Relaxed structures: KScTi2O6

Films of KScTi2O6 with (001) faces were cut to different thicknesses. Each has the bulk's composition, and bare surfaces. Indices refer to the conventional cell of the ordered crystal (C2/c). The in-plane lattice was held at the bulk's, and all atoms relaxed.

KScTi2O6 (C2/c), relaxed in PBEsol:
{"group": "C2/c", "cell": {"a": 9.245, "b": 11.579, "c": 6.383, "beta": 113.47}, "sites": [["K", "4e", 0, 0.1067, 0.75], ["O", "8f", 0.086, 0.285, 0.543], ["O", "8f", 0.116, 0.4634, 0.9433], ["O", "8f", 0.1464, 0.0892, 0.2095], ["Sc", "4e", 0, 0.2014, 0.25], ["Ti", "8f", 0.1412, 0.4254, 0.6653]]}

KScTi2O6 (C2/c), relaxed in r2SCAN+D3(BJ)-ATM:
{"group": "C2/c", "cell": {"a": 9.268, "b": 11.559, "c": 6.375, "beta": 113.66}, "sites": [["K", "4e", 0, 0.1076, 0.75], ["O", "8f", 0.0888, 0.2847, 0.545], ["O", "8f", 0.1163, 0.4621, 0.9456], ["O", "8f", 0.1453, 0.0883, 0.2075], ["Sc", "4e", 0, 0.2012, 0.25], ["Ti", "8f", 0.1428, 0.4255, 0.668]]}

The (001) surface of KScTi2O6 (C2/c), 5.9 Å film, relaxed in HSE06:
20
Lattice="7.4632 -0.007 0 -1.6587 7.2765 0 0 0 18.3503" pbc="T T F"
O 2.588 4.688 6.915
K -0.508 5.881 7.072
O 5.996 0.191 7.262
Ti 1.804 3.315 7.943
O 0.063 3.478 7.946
Ti 3.378 6.073 7.928
O 1.633 1.446 8.173
Sc 6.79 1.571 8.488
O 4.872 5.408 8.856
O 2.123 6.81 8.898
O 5.277 2.458 9.452
O 2.529 3.861 9.494
Sc 2.269 0.421 9.862
O -0.037 0.553 10.177
Ti 4.023 3.195 10.422
O -0.126 5.797 10.404
Ti 5.596 5.954 10.407
O 3.063 1.8 11.089
K 0.445 3.395 11.278
O 4.812 4.581 11.436

The (001) surface of KScTi2O6 (C2/c), 5.9 Å film, relaxed in PBEsol:
20
Lattice="7.4086 -0.0002 0 -1.64 7.2248 0 0 0 18.3503" pbc="T T F"
O 2.549 4.656 6.84
K -0.533 5.863 7.136
O 6.013 0.053 7.352
Ti 1.764 3.296 7.883
O 0.018 3.454 7.901
Ti 3.332 5.912 8.008
O 1.6 1.43 8.165
Sc 6.753 1.528 8.483
O 2.081 6.777 8.889
O 4.845 5.227 8.97
O 2.51 3.984 9.38
O 5.274 2.434 9.461
Sc 2.242 0.458 9.867
O -0.014 0.557 10.185
Ti 4.023 3.299 10.343
O -0.072 5.757 10.449
Ti 5.59 5.915 10.468
O 2.982 1.933 10.998
K 0.479 3.348 11.214
O 4.806 4.555 11.51

The (001) surface of KScTi2O6 (C2/c), 5.9 Å film, relaxed in r2SCAN:
20
Lattice="7.4436 0.0046 0 -1.6431 7.2599 0 0 0 18.3503" pbc="T T F"
O 2.572 4.689 6.885
K -0.471 5.91 7.107
O 6.014 0.159 7.267
Ti 1.793 3.316 7.928
O 0.044 3.484 7.947
Ti 3.385 6.032 7.942
O 1.625 1.44 8.168
Sc 6.775 1.57 8.48
O 4.88 5.348 8.879
O 2.138 6.816 8.905
O 5.257 2.446 9.445
O 2.516 3.914 9.471
Sc 2.264 0.432 9.87
O -0.03 0.558 10.182
Ti 4.011 3.23 10.408
O -0.092 5.774 10.403
Ti 5.602 5.946 10.423
O 3.025 1.843 11.083
K 0.423 3.347 11.243
O 4.824 4.573 11.466

The (001) surface of KScTi2O6 (C2/c), 5.9 Å film, relaxed in r2SCAN+D3(BJ)-ATM:
20
Lattice="7.4076 0.0154 0 -1.6246 7.2273 0 0 0 18.3503" pbc="T T F"
O 2.569 4.669 6.877
K -0.452 5.903 7.099
O 5.995 0.16 7.259
Ti 1.786 3.305 7.923
O 0.037 3.474 7.933
Ti 3.385 6.004 7.94
O 1.618 1.431 8.167
Sc 6.742 1.574 8.474
O 4.874 5.323 8.883
O 2.146 6.794 8.905
O 5.227 2.44 9.445
O 2.499 3.912 9.467
Sc 2.256 0.433 9.877
O -0.028 0.56 10.183
Ti 3.989 3.23 10.41
O -0.072 5.745 10.417
Ti 5.587 5.929 10.427
O 3.003 1.847 11.091
K 0.417 3.316 11.252
O 4.804 4.565 11.473

The (001) surface of KScTi2O6 (C2/c), 8.8 Å film, relaxed in HSE06:
30
Lattice="7.4632 -0.007 0 -1.6587 7.2765 0 0 0 21.2775" pbc="T T F"
O 2.901 4.788 7.015
O 6.126 0.313 7.37
O -0.147 4.191 7.549
K -0.28 6.78 7.497
O 1.023 2.017 7.841
Sc 6.46 2.286 7.813
Ti 1.557 3.754 7.838
Ti 3.645 6.137 8.088
O 2.225 6.819 8.853
O 5.289 2.689 9.335
O 4.734 5.401 9.438
O 2.254 3.878 9.522
Ti 3.852 3.356 10.307
O -0.366 6.745 10.265
K 0.5 2.056 10.639
Sc 1.514 7.198 10.639
O 3.198 1.855 11.012
Ti 5.778 5.768 10.97
O 3.979 4.456 11.839
O 4.916 7.211 11.755
O -0.716 4.522 11.942
O 2.041 6.588 12.425
Ti 3.02 5.355 13.19
Ti 6.541 0.642 13.44
O 0.654 1.554 13.437
Sc -0.064 3.468 13.464
O 5.737 2.206 13.728
K 3.183 1.764 13.78
O 1.786 4.232 13.907
O 4.172 6.379 14.263

The (001) surface of KScTi2O6 (C2/c), 8.8 Å film, relaxed in PBEsol:
30
Lattice="7.4086 -0.0002 0 -1.64 7.2248 0 0 0 21.2775" pbc="T T F"
O 2.898 4.718 6.996
O 6.092 0.293 7.348
O -0.168 4.157 7.522
K -0.293 6.721 7.548
Sc 6.407 2.265 7.802
Ti 1.54 3.729 7.849
O 1.009 1.984 7.895
Ti 3.621 6.072 8.075
O 2.192 6.773 8.83
O 5.266 2.654 9.34
O 4.711 5.339 9.434
O 2.217 3.901 9.543
Ti 3.828 3.351 10.3
O -0.361 6.718 10.271
K 0.483 2.054 10.639
Sc 1.521 7.141 10.639
O 3.157 1.845 11.007
Ti 5.728 5.73 10.977
O 4.834 7.179 11.734
O 3.983 4.429 11.844
O -0.683 4.482 11.937
O 2.028 6.567 12.448
Ti 3.028 5.329 13.202
Ti 6.493 0.652 13.428
O 0.668 1.557 13.382
Sc -0.052 3.455 13.476
K 3.169 1.777 13.729
O 5.696 2.223 13.755
O 1.802 4.198 13.93
O 4.188 6.334 14.281

The (001) surface of KScTi2O6 (C2/c), 8.8 Å film, relaxed in r2SCAN:
30
Lattice="7.4436 0.0046 0 -1.6431 7.2599 0 0 0 21.2775" pbc="T T F"
O 2.908 4.76 7.004
O 6.131 0.308 7.347
O -0.161 4.187 7.546
K -0.266 6.769 7.507
Sc 6.442 2.286 7.809
O 1.026 2.009 7.884
Ti 1.552 3.757 7.857
Ti 3.65 6.119 8.073
O 2.223 6.823 8.831
O 5.287 2.665 9.351
O 4.737 5.371 9.427
O 2.235 3.919 9.553
Ti 3.846 3.359 10.316
O -0.358 6.751 10.255
K 0.483 2.067 10.639
Sc 1.53 7.179 10.639
O 3.173 1.855 11.023
Ti 5.768 5.766 10.962
O 4.866 7.213 11.725
O -0.679 4.51 11.927
O 4.004 4.452 11.851
O 2.031 6.583 12.446
Ti 3.033 5.347 13.204
Ti 6.516 0.656 13.42
O 0.66 1.551 13.393
Sc -0.054 3.468 13.469
O 5.717 2.231 13.731
K 3.176 1.762 13.771
O 1.806 4.209 13.93
O 4.195 6.371 14.274

The (001) surface of KScTi2O6 (C2/c), 8.8 Å film, relaxed in r2SCAN+D3(BJ)-ATM:
30
Lattice="7.4076 0.0154 0 -1.6246 7.2273 0 0 0 21.2775" pbc="T T F"
O 2.906 4.733 7.006
O 6.111 0.311 7.335
O -0.167 4.173 7.546
K -0.24 6.748 7.501
Sc 6.409 2.285 7.811
O 1.029 2.002 7.901
Ti 1.546 3.748 7.87
Ti 3.648 6.097 8.068
O 2.224 6.809 8.822
O 5.267 2.648 9.36
O 4.725 5.346 9.425
O 2.219 3.924 9.567
O -0.346 6.729 10.247
Ti 3.83 3.35 10.321
K 0.474 2.067 10.639
Sc 1.541 7.145 10.639
O 3.154 1.85 11.03
Ti 5.749 5.754 10.956
O 4.832 7.197 11.71
O 4 4.439 11.852
O -0.656 4.492 11.917
O 2.02 6.554 12.456
Ti 3.03 5.323 13.21
Ti 6.48 0.665 13.408
O 0.66 1.541 13.377
Sc -0.049 3.458 13.467
O 5.686 2.241 13.732
K 3.159 1.743 13.776
O 1.81 4.186 13.942
O 4.196 6.348 14.271

The (001) surface of KScTi2O6 (C2/c), 11.7 Å film, relaxed in HSE06:
40
Lattice="7.4632 -0.007 0 -1.6587 7.2765 0 0 0 24.2047" pbc="T T F"
O 2.738 4.915 7.105
O 5.707 0.499 7.386
O 0.86 2.113 7.451
Sc 6.329 2.384 7.702
K -0.58 6.842 7.675
Ti 1.473 3.775 7.879
O -0.221 4.295 7.89
Ti 3.346 6.302 8.202
O 1.848 6.622 9.113
O 5.214 2.703 9.303
O 4.611 5.783 9.422
O 2.261 3.573 9.535
O 0.821 0.096 10.411
Ti 3.814 3.057 10.373
K 0.082 2.53 10.617
Sc 1.048 6.853 10.883
Ti 5.578 6.055 11.014
O 3.328 1.532 11.114
O -0.376 5.154 11.565
O 4.249 4.342 11.738
O 4.748 6.925 12.467
O 1.909 6.12 12.639
O -0.137 2.466 13.091
Ti 3.418 5.212 13.19
Sc 0.485 4.421 13.322
K 3.11 1.467 13.588
Ti 6.842 0.934 13.832
O 2.371 3.902 13.793
O 0.931 0.425 14.669
O 4.386 5.484 14.783
O 5.442 1.287 14.902
O -0.315 4.653 15.091
Ti 5.65 4.965 16.002
Ti 1.719 0.223 16.325
O 1.754 6.979 16.314
Sc 4.326 1.607 16.503
K 2.113 4.433 16.53
O 2.332 1.884 16.754
O 4.949 3.491 16.819
O -1.205 6.359 17.1

The (001) surface of KScTi2O6 (C2/c), 11.7 Å film, relaxed in PBEsol:
40
Lattice="7.4086 -0.0002 0 -1.64 7.2248 0 0 0 24.2047" pbc="T T F"
O 2.725 4.839 7.077
O 5.669 0.468 7.383
O 0.84 2.075 7.527
Sc 6.26 2.368 7.701
K -0.616 6.783 7.7
O -0.271 4.273 7.848
Ti 1.437 3.76 7.9
Ti 3.317 6.218 8.19
O 1.801 6.547 9.088
O 5.18 2.664 9.316
O 4.571 5.667 9.418
O 2.211 3.603 9.572
O 0.797 0.084 10.371
Ti 3.774 3.056 10.38
K 0.079 2.495 10.632
Sc 1.027 6.785 10.868
Ti 5.531 5.989 11.005
O 3.264 1.518 11.102
O -0.353 5.103 11.557
O 4.241 4.302 11.763
O 4.7 6.895 12.441
O 1.885 6.095 12.647
O -0.092 2.455 13.103
Ti 3.41 5.209 13.199
Sc 0.505 4.413 13.337
K 3.094 1.478 13.573
Ti 6.807 0.916 13.825
O 2.376 3.889 13.834
O 0.962 0.37 14.633
O 4.37 5.531 14.786
O 5.401 1.309 14.889
O -0.269 4.651 15.116
Ti 5.624 4.98 16.014
Ti 1.736 0.213 16.304
O 1.803 6.925 16.357
Sc 4.321 1.605 16.504
K 2.149 4.415 16.505
O 2.332 1.898 16.677
O 4.912 3.505 16.822
O -1.192 6.358 17.128

The (001) surface of KScTi2O6 (C2/c), 11.7 Å film, relaxed in r2SCAN:
40
Lattice="7.4436 0.0046 0 -1.6431 7.2599 0 0 0 24.2047" pbc="T T F"
O 2.735 4.886 7.08
O 5.707 0.487 7.375
O 0.855 2.105 7.509
Sc 6.295 2.392 7.698
K -0.601 6.827 7.673
Ti 1.453 3.788 7.9
O -0.257 4.301 7.873
Ti 3.341 6.272 8.186
O 1.828 6.607 9.086
O 5.193 2.687 9.308
O 4.595 5.714 9.413
O 2.23 3.633 9.573
O 0.802 0.085 10.371
Ti 3.792 3.074 10.383
K 0.079 2.515 10.616
Sc 1.043 6.833 10.87
Ti 5.564 6.03 11
O 3.279 1.538 11.109
O -0.357 5.131 11.557
O 4.266 4.329 11.763
O 4.725 6.931 12.441
O 1.903 6.124 12.648
O -0.089 2.457 13.096
Ti 3.426 5.229 13.204
Sc 0.504 4.422 13.335
K 3.111 1.48 13.589
Ti 6.841 0.925 13.822
O 2.388 3.91 13.834
O 0.96 0.362 14.631
O 4.395 5.545 14.792
O 5.441 1.313 14.897
O -0.281 4.647 15.118
Ti 5.649 4.987 16.019
Ti 1.737 0.207 16.305
O 1.803 6.954 16.332
Sc 4.338 1.607 16.506
K 2.148 4.427 16.531
O 2.335 1.89 16.696
O 4.926 3.513 16.83
O -1.188 6.369 17.125

The (001) surface of KScTi2O6 (C2/c), 11.7 Å film, relaxed in r2SCAN+D3(BJ)-ATM:
40
Lattice="7.4076 0.0154 0 -1.6246 7.2273 0 0 0 24.2047" pbc="T T F"
O 2.739 4.856 7.079
O 5.687 0.487 7.369
O 0.862 2.096 7.535
Sc 6.265 2.394 7.703
K -0.587 6.801 7.67
Ti 1.449 3.781 7.914
O -0.262 4.289 7.866
Ti 3.337 6.246 8.181
O 1.821 6.584 9.074
O 5.172 2.673 9.315
O 4.579 5.678 9.414
O 2.215 3.645 9.593
O 0.792 0.086 10.363
Ti 3.777 3.071 10.39
K 0.082 2.505 10.622
Sc 1.046 6.799 10.864
Ti 5.542 6.008 10.997
O 3.256 1.534 11.108
O -0.341 5.105 11.553
O 4.264 4.311 11.773
O 4.699 6.914 12.431
O 1.897 6.105 12.652
O -0.076 2.448 13.097
Ti 3.421 5.217 13.208
Sc 0.509 4.411 13.341
K 3.098 1.478 13.582
Ti 6.811 0.928 13.814
O 2.389 3.897 13.842
O 0.965 0.338 14.611
O 4.384 5.547 14.79
O 5.416 1.326 14.89
O -0.266 4.627 15.131
Ti 5.626 4.98 16.023
Ti 1.731 0.202 16.291
O 1.818 6.921 16.339
Sc 4.323 1.604 16.502
K 2.142 4.409 16.534
O 2.318 1.887 16.67
O 4.9 3.511 16.836
O -1.184 6.355 17.126
